Relaxed structures: InGeP

The crystal structure of InGeP was changed from P63mc to R3m or P3m1. The composition was held, and the atoms and the lattice relaxed within each structure's symmetry.

InGeP (P63mc), relaxed in PBEsol (GPAW):
{"group": "P6_3mc", "cell": {"a": 3.657, "c": 10.826}, "sites": [["Ge", "2a", 0, 0, 0.2036], ["In", "2b", "1/3", "2/3", 0.9992], ["P", "2b", "1/3", "2/3", 0.3214]]}

InGeP (P63mc), relaxed in OFR2 (VASP):
{"group": "P6_3mc", "cell": {"a": 3.681, "c": 10.944}, "sites": [["Ge", "2a", 0, 0, 0.2051], ["In", "2b", "1/3", "2/3", 0.0001], ["P", "2b", "1/3", "2/3", 0.3191]]}

InGeP (R3m), relaxed in PBEsol (GPAW):
{"group": "R3m", "cell": {"a": 3.585, "c": 17.679}, "sites": [["Ge", "3a", 0, 0, 0.805], ["In", "3a", 0, 0, 0.9998], ["P", "3a", 0, 0, 0.2088]]}

InGeP (R3m), relaxed in OFR2 (VASP):
{"group": "R3m", "cell": {"a": 3.597, "c": 17.967}, "sites": [["Ge", "3a", 0, 0, 0.806], ["In", "3a", 0, 0, 0.0008], ["P", "3a", 0, 0, 0.2068]]}

InGeP (P3m1), relaxed in r2SCAN (VASP) (doubtful):
{"group": "P3m1", "cell": {"a": 3.734, "c": 5.24}, "sites": [["Ge", "1b", "1/3", "2/3", 0.409], ["In", "1a", 0, 0, 0.0044], ["P", "1c", "2/3", "1/3", 0.6452]]}

InGeP (P3m1), relaxed in PBEsol (GPAW):
{"group": "P3m1", "cell": {"a": 3.696, "c": 5.187}, "sites": [["Ge", "1b", "1/3", "2/3", 0.4055], ["In", "1a", 0, 0, 0.0037], ["P", "1c", "2/3", "1/3", 0.6494]]}

InGeP (P3m1), relaxed in OFR2 (VASP):
{"group": "P3m1", "cell": {"a": 3.72, "c": 5.188}, "sites": [["Ge", "1b", "1/3", "2/3", 0.4055], ["In", "1a", 0, 0, 0.0058], ["P", "1c", "2/3", "1/3", 0.6473]]}
